Relaxed structures: PtSe2

Biaxial strain was applied to PtSe2 in the (0001) plane. Positive strain is tensile. The atoms and the rest of the lattice relaxed, so that the only stress is the imposed one.

PtSe2 (P-3m1), +0.8% biaxial strain in the (0001) plane, relaxed in PBE+D3(BJ) (VASP):
{"group": "P-3m1", "cell": {"a": 3.802, "c": 4.767}, "sites": [["Pt", "1a", 0, 0, 0], ["Se", "2d", "1/3", "2/3", 0.265]]}

PtSe2 (P-3m1), +1.6% biaxial strain in the (0001) plane, relaxed in PBE+D3(BJ) (VASP):
{"group": "P-3m1", "cell": {"a": 3.832, "c": 4.716}, "sites": [["Pt", "1a", 0, 0, 0], ["Se", "2d", "1/3", "2/3", 0.2645]]}

PtSe2 (P-3m1), +2.4% biaxial strain in the (0001) plane, relaxed in PBE+D3(BJ) (VASP):
{"group": "P-3m1", "cell": {"a": 3.862, "c": 4.667}, "sites": [["Pt", "1a", 0, 0, 0], ["Se", "2d", "1/3", "2/3", 0.2638]]}

PtSe2 (P-3m1), +2.4% biaxial strain in the (0001) plane, other dimensions held, relaxed in PBE+D3(BJ) (VASP):
{"group": "P-3m1", "cell": {"a": 3.862, "c": 4.82}, "sites": [["Pt", "1a", 0, 0, 0], ["Se", "2d", "1/3", "2/3", 0.2577]]}
